Ti5Ni3Pd3Al (Imm2)

Ti5Ni3Pd3Al was derived from Ti5Ni6Al (Immm) by replacing 50% of the Ni by Pd in an ordered pattern.

We optimised the atoms and lattice with plane-wave r2SCAN in VASP, keeping the symmetry. For comparison we relaxed it with PBEsol (VASP) and the machine-learned potential PET-OMat-S.

Computing times, on virtual CPUs of a shared Intel Xeon server
Method | k-points | One run
r2SCAN (VASP) | 7×7×7 | not given
r2SCAN (GPAW) | 7×7×7 | 28 min on 8 CPUs
PBEsol (VASP) | 7×7×7 | not given
PET-OMat-S | n/a | under 1 s on 1 CPU
One run is the wall time to compute the 12-atom cell from scratch, at fixed geometry with those k-points, plus any analysis of its bands, orbitals and charges, which differs between methods.

The properties listed below are for a state with no moment on Ni. The density of states is a broadened average over interpolated bands, and can be 20% or more from the value at the Fermi level itself.

Method | Formation energy (eV/atom) | Volume per atom (Å³) | Density of states within 0.4 eV of E_F (states/eV per atom)
r2SCAN | −0.481 | 14.24 | 1.04
PBEsol | −0.496 | 13.88 | 1.09
PET-OMat-S | −0.489 | 14.40 | n/a

It has no band gap in r2SCAN, and the states at the Fermi level are mainly Ti d and Ni d. The force field EAM has no result, as it relaxes the crystal to another structure.

At 0 K, PET-OMat-S finds almost no stiffness against one strain. Its r2SCAN energy of mixing from Ti5Ni6Al and Ti5Pd6Al in the Immm structure is +36 meV/atom.

data_Ti5Ni3Pd3Al
_symmetry_space_group_name_H-M 'Imm2'
_symmetry_Int_Tables_number 44
_cell_length_a 4.148
_cell_length_b 12.204
_cell_length_c 6.751
_cell_angle_alpha 90
_cell_angle_beta 90
_cell_angle_gamma 90
loop_
_atom_site_label
_atom_site_fract_x
_atom_site_fract_y
_atom_site_fract_z
Al1 0 0 0.4985
Ti1 0 0 0.0032
Ti2 0 0.3203 0.9987
Ti3 0 0.3511 0.4973
Pd1 0.5 0 0.2848
Ni1 0 0.5 0.2222
Pd2 0 0.1668 0.7255
Ni2 0 0.1713 0.2741